Cubic Sc3Tl from first principles

This crystal was derived from La3In (Pm-3m) by replacing In by Tl, then replacing La by Sc.

How was it computed?
We optimised the atoms and lattice with plane-wave PBE in VASP, keeping the symmetry. For comparison we relaxed it with the machine-learned potential SevenNet-l3i5 and r2SCAN (our DFT code).

Computing times, on virtual CPUs of a shared Intel Xeon (Granite Rapids) server
Method | k-points | One run
PBE (VASP) | 8×8×8 | not given
r2SCAN (our DFT code) | 8×8×8 | 16 s on 1 CPU
SevenNet-l3i5 | n/a | under 1 s on 1 CPU
One run is the wall time to compute the 4-atom cell from scratch, at fixed geometry with those k-points, plus any analysis of its bands, orbitals and charges, which differs between methods.

The density of states is a broadened average over interpolated bands, and can be 20% or more from the value at the Fermi level itself. The Fermi velocity is from interpolated bands, which at times puts it 10 to 20% too low.

Where are the atoms?
data_Sc3Tl
_symmetry_space_group_name_H-M 'Pm-3m'
_symmetry_Int_Tables_number 221
_cell_length_a 4.537
_cell_length_b 4.537
_cell_length_c 4.537
_cell_angle_alpha 90
_cell_angle_beta 90
_cell_angle_gamma 90
loop_
_atom_site_label
_atom_site_fract_x
_atom_site_fract_y
_atom_site_fract_z
Tl1 0 0 0
Sc1 0 0.5 0.5

What does the calculation predict?
Property | PBE | SevenNet-l3i5 | r2SCAN
Formation energy (eV/atom) | −0.180 | −0.220 | −0.241
Volume per atom (Å³) | 23.35 | 23.16 | 23.14
Bulk modulus (GPa) | n/a | 70 | 64
Density of states at E_F (states/eV per atom) | 2.02 | n/a | 1.96
Shear modulus (GPa) | n/a | 20 | 27
Debye temperature from elasticity (K) | n/a | 211 | 247
Highest phonon at Γ (cm⁻¹) | n/a | 200 | 229
Mean Fermi velocity (10⁵ m/s) | 1.6 | n/a | 1.6

It has no band gap in PBE, and the states at the Fermi level are mainly Sc d.

What is known of its stability?
At 0 K, PBE in our DFT code finds no imaginary vibration at the zone centre, though SevenNet-l3i5 finds it unstable, with imaginary vibration in a supercell of 32 atoms (down to 43i cm⁻¹).